Relaxed structures: YInB2N4

Hydrostatic pressure was applied to YInB2N4. The atoms and the lattice relaxed at each pressure.

YInB2N4 (Cm), at 5 GPa, relaxed in PBE:
{"group": "Cm", "cell": {"a": 12.459, "b": 2.864, "c": 5.925, "beta": 117.34}, "sites": [["B", "2a", 0.015, 0.5, 0.671], ["B", "2a", 0.2057, 0, 0.8249], ["In", "2a", 0.4573, 0.5, 0.0346], ["N", "2a", 0.1358, 0, 0.2661], ["N", "2a", 0.1435, 0.5, 0.7612], ["N", "2a", 0.3279, 0, 0.0198], ["N", "2a", 0.4541, 0.5, 0.6417], ["Y", "2a", 0.2607, 0.5, 0.2807]]}

YInB2N4 (Cm), at 10 GPa, relaxed in PBE:
{"group": "Cm", "cell": {"a": 10.823, "b": 2.907, "c": 5.482, "beta": 107.31}, "sites": [["B", "2a", 0.0098, 0.5, 0.3475], ["B", "2a", 0.1931, 0, 0.6863], ["In", "2a", 0.4632, 0.5, 0.8396], ["N", "2a", 0.1249, 0.5, 0.5475], ["N", "2a", 0.1721, 0, 0.9463], ["N", "2a", 0.3275, 0, 0.6358], ["N", "2a", 0.4572, 0.5, 0.2384], ["Y", "2a", 0.2521, 0.5, 0.2588]]}
